Relaxed structures: TaSi2

In TaSi2, one Ta atom in 9 was replaced by Mg, Ca or Sb. All runs used one cell of 27 atoms, in which the atoms and the lattice relaxed.

Mg substituting for Ta in TaSi2 (P3112), 1 in 9, relaxed in r2SCAN (VASP):
27
Lattice="-2.3823 -4.1461 6.6146 4.7723 0 6.6173 -2.3823 4.1461 6.6146" pbc="T T T"
Ta -1.183 -2.076 4.411
Si 1.139 -0.659 4.419
Si -1.132 0.666 4.411
Si 0.003 -1.27 6.615
Ta 2.396 -0.009 6.627
Si 0.003 1.269 6.615
Ta 1.188 -2.076 8.82
Si -1.134 -0.659 8.812
Si 3.636 -0.679 8.83
Si 1.137 0.666 8.82
Ta -1.161 2.092 8.815
Si -1.199 -3.466 8.866
Si 1.236 -3.473 11.029
Ta -1.216 -2.054 11.03
Si -3.592 -0.675 10.99
Si 1.141 -0.679 11.018
Si -1.178 0.68 10.979
Ta 1.202 2.063 11.043
Si 2.357 -2.832 13.205
Si 0.028 -1.318 13.212
Mg -2.38 0.002 13.23
Ta 2.381 -0.009 13.221
Si 0.038 1.314 13.258
Si 2.367 2.828 13.251
Ta 1.193 -2.083 15.42
Si 1.159 0.673 15.434
Si -1.167 -0.675 15.471

Mg substituting for Ta in TaSi2 (P3112), 1 in 9, relaxed in PBEsol (VASP):
27
Lattice="-2.3748 -4.1321 6.6118 4.7549 0 6.6137 -2.3748 4.1321 6.6118" pbc="T T T"
Ta -1.179 -2.07 4.41
Si 1.14 -0.661 4.417
Si -1.136 0.667 4.41
Si 0.002 -1.274 6.612
Ta 2.388 -0.008 6.623
Si 0.002 1.272 6.612
Ta 1.183 -2.07 8.815
Si -1.137 -0.661 8.808
Si 3.616 -0.678 8.825
Si 1.139 0.667 8.815
Ta -1.159 2.085 8.811
Si -1.195 -3.452 8.861
Si 1.226 -3.458 11.025
Ta -1.212 -2.047 11.026
Si -3.582 -0.674 10.986
Si 1.142 -0.678 11.013
Si -1.176 0.68 10.976
Ta 1.196 2.056 11.037
Si 2.349 -2.808 13.201
Si 0.027 -1.328 13.207
Mg -2.373 0.001 13.224
Ta 2.37 -0.008 13.215
Si 0.035 1.324 13.25
Si 2.357 2.804 13.243
Ta 1.188 -2.076 15.413
Si 1.158 0.674 15.426
Si -1.164 -0.674 15.463

Ca substituting for Ta in TaSi2 (P3112), 1 in 9, relaxed in r2SCAN (VASP):
27
Lattice="-2.4087 -4.1636 6.6504 4.8199 0 6.6513 -2.4087 4.1636 6.6504" pbc="T T T"
Ta -1.202 -2.08 4.423
Si 1.149 -0.667 4.447
Si -1.146 0.668 4.438
Si 0.001 -1.262 6.651
Ta 2.412 -0.007 6.662
Si 0.001 1.264 6.651
Ta 1.204 -2.08 8.878
Si -1.148 -0.667 8.854
Si 3.659 -0.676 8.876
Si 1.148 0.668 8.863
Ta -1.181 2.097 8.865
Si -1.242 -3.482 8.952
Si -3.655 -0.681 11.012
Si -1.165 0.682 10.999
Si 1.231 -3.489 11.09
Ta -1.226 -2.067 11.087
Si 1.163 -0.676 11.076
Ta 1.212 2.067 11.096
Si 2.341 -2.83 13.263
Si 0.064 -1.333 13.274
Ca -2.408 0.008 13.301
Ta 2.41 -0.007 13.291
Si 0.071 1.333 13.34
Si 2.349 2.831 13.329
Ta 1.201 -2.097 15.507
Si 1.182 0.675 15.513
Si -1.161 -0.681 15.591

Ca substituting for Ta in TaSi2 (P3112), 1 in 9, relaxed in PBEsol (VASP):
27
Lattice="-2.3969 -4.1464 6.6379 4.7962 0 6.6388 -2.3969 4.1464 6.6379" pbc="T T T"
Ta -1.197 -2.071 4.417
Si 1.151 -0.667 4.438
Si -1.147 0.668 4.431
Si 0.001 -1.271 6.638
Ta 2.402 -0.007 6.648
Si 0.001 1.272 6.638
Si -1.149 -0.667 8.839
Si 1.149 0.668 8.846
Ta -1.179 2.086 8.849
Si -1.229 -3.467 8.92
Ta 1.198 -2.071 8.86
Si 3.636 -0.675 8.857
Si -3.631 -0.677 11.004
Si -1.166 0.68 10.994
Si 1.223 -3.473 11.07
Ta -1.216 -2.06 11.065
Si 1.161 -0.675 11.058
Ta 1.205 2.06 11.072
Si 2.344 -2.81 13.247
Si 0.051 -1.337 13.255
Ca -2.396 0.006 13.276
Ta 2.396 -0.007 13.267
Si 0.057 1.336 13.306
Si 2.35 2.809 13.298
Ta 1.195 -2.086 15.481
Si -1.161 -0.677 15.549
Si 1.178 0.674 15.483

Sb substituting for Ta in TaSi2 (P3112), 1 in 9, relaxed in r2SCAN (VASP):
27
Lattice="-2.3535 -4.2003 6.6652 4.8061 0 6.7007 -2.3535 4.2003 6.6652" pbc="T T T"
Ta -1.145 -2.067 4.405
Si -1.127 0.688 4.437
Si 1.16 -0.644 4.462
Si 0.033 -1.356 6.677
Ta 2.448 0.013 6.698
Si 0.033 1.085 6.677
Ta 1.211 -2.067 8.949
Si -1.094 -0.644 8.892
Si 3.693 -0.63 8.942
Si 1.193 0.688 8.917
Ta -1.095 2.158 8.863
Si -1.13 -3.449 8.999
Si -3.61 -0.63 10.977
Si -1.158 0.751 11.02
Si 1.179 -0.63 11.113
Ta 1.231 2.103 11.146
Si 1.295 -3.465 11.167
Ta -1.192 -2.042 11.157
Si 2.433 -2.787 13.315
Si 0.243 -1.462 13.294
Sb -2.32 -0.383 13.342
Ta 2.425 0.013 13.357
Si 0.085 1.413 13.405
Si 2.276 2.739 13.426
Ta 1.287 -2.098 15.574
Si 1.224 0.736 15.553
Si -1.031 -0.63 15.707

Sb substituting for Ta in TaSi2 (P3112), 1 in 9, relaxed in PBEsol (VASP):
27
Lattice="-2.3448 -4.1786 6.6555 4.7991 0 6.6947 -2.3448 4.1786 6.6555" pbc="T T T"
Ta -1.147 -2.058 4.405
Si -1.128 0.693 4.434
Si 1.165 -0.648 4.457
Si 0.037 -1.355 6.669
Ta 2.44 0.005 6.69
Si 0.037 1.096 6.669
Ta -1.09 2.148 8.848
Ta 1.22 -2.058 8.932
Si -1.092 -0.648 8.88
Si 3.68 -0.634 8.93
Si 1.201 0.693 8.903
Si -1.129 -3.431 8.987
Si -3.601 -0.637 10.972
Si -1.143 0.748 11.006
Si 1.282 -3.446 11.148
Ta -1.182 -2.031 11.145
Si 1.192 -0.634 11.102
Ta 1.232 2.091 11.136
Si 2.432 -2.788 13.303
Si 0.233 -1.448 13.289
Sb -2.308 -0.331 13.324
Ta 2.432 0.005 13.341
Si 0.095 1.391 13.385
Si 2.294 2.731 13.398
Si 1.245 0.732 15.539
Ta 1.295 -2.087 15.552
Si -1.015 -0.637 15.676
